Relaxed structures: CaTa2O6

Films of CaTa2O6 with (100) faces were cut to different thicknesses. Each has the bulk's composition, and bare surfaces. The in-plane lattice was held at the bulk's, and all atoms relaxed.

The (100) surface of CaTa2O6 (P42/mnm), 4.9 Å film, relaxed in PBE (GPAW):
18
Lattice="4.9136 0 0 0 9.6316 0 0 0 17.5469" pbc="T T F"
O 4.328 1.997 6.389
O 4.328 7.635 6.389
O 3.738 4.816 6.866
Ca 4.762 0 7.351
Ta 4.631 3.275 7.651
Ta 4.631 6.356 7.651
O 0.968 4.816 8.242
O 1.048 1.857 8.432
O 1.048 7.774 8.432
O 3.505 2.958 9.115
O 3.505 6.673 9.115
O 3.425 0 9.304
Ta 2.174 1.54 9.896
Ta 2.174 8.091 9.896
Ca 2.305 4.816 10.196
O 1.281 0 10.681
O 1.871 2.819 11.158
O 1.871 6.813 11.158

The (100) surface of CaTa2O6 (P42/mnm), 7.4 Å film, relaxed in PBE (GPAW):
27
Lattice="4.9136 0 0 0 9.6316 0 0 0 20.0035" pbc="T T F"
O 4.614 1.993 6.359
O 4.614 7.639 6.359
O 3.914 4.816 6.878
Ca 0.195 0 7.321
Ta 4.82 3.259 7.647
Ta 4.82 6.373 7.647
O 1.15 4.816 8.133
O 1.185 1.87 8.552
O 1.185 7.762 8.552
O 3.557 2.971 9.036
O 3.557 6.661 9.036
O 3.371 0 9.095
Ta 2.457 1.541 10.002
Ca 2.457 4.816 10.002
Ta 2.457 8.091 10.002
O 1.543 0 10.908
O 1.357 2.971 10.967
O 1.357 6.661 10.967
O 3.728 1.87 11.451
O 3.728 7.762 11.451
O 3.764 4.816 11.87
Ta 0.094 3.259 12.356
Ta 0.094 6.373 12.356
Ca 4.718 0 12.682
O 1 4.816 13.126
O 0.3 1.993 13.644
O 0.3 7.639 13.644

The (100) surface of CaTa2O6 (P42/mnm), 9.8 Å film, relaxed in PBE (GPAW):
36
Lattice="4.9136 0 0 0 9.6316 0 0 0 22.46" pbc="T T F"
O 4.514 1.992 6.359
O 4.514 7.64 6.359
O 3.794 4.816 6.869
Ca 0.046 0 7.367
Ta 4.704 3.263 7.639
Ta 4.704 6.369 7.639
O 1.045 4.816 8.093
O 1.061 1.871 8.579
O 1.061 7.761 8.579
O 3.434 2.981 9.022
O 3.434 6.651 9.022
O 3.256 0 9.092
Ta 2.343 1.58 10.009
Ca 2.273 4.816 9.983
Ta 2.343 8.051 10.009
O 1.515 0 10.908
O 1.319 2.968 11.039
O 1.319 6.664 11.039
O 3.775 1.848 11.421
O 3.775 7.783 11.421
O 3.972 4.816 11.552
Ca 4.73 0 12.477
Ta 4.8 3.236 12.451
Ta 4.8 6.396 12.451
O 0.977 1.835 13.438
O 0.799 4.816 13.368
O 0.977 7.797 13.438
O 3.518 2.945 13.881
O 3.518 6.686 13.881
O 3.502 0 14.367
Ta 2.247 1.553 14.821
Ta 2.247 8.079 14.821
Ca 2.503 4.816 15.093
O 1.337 0 15.591
O 2.058 2.824 16.101
O 2.058 6.808 16.101
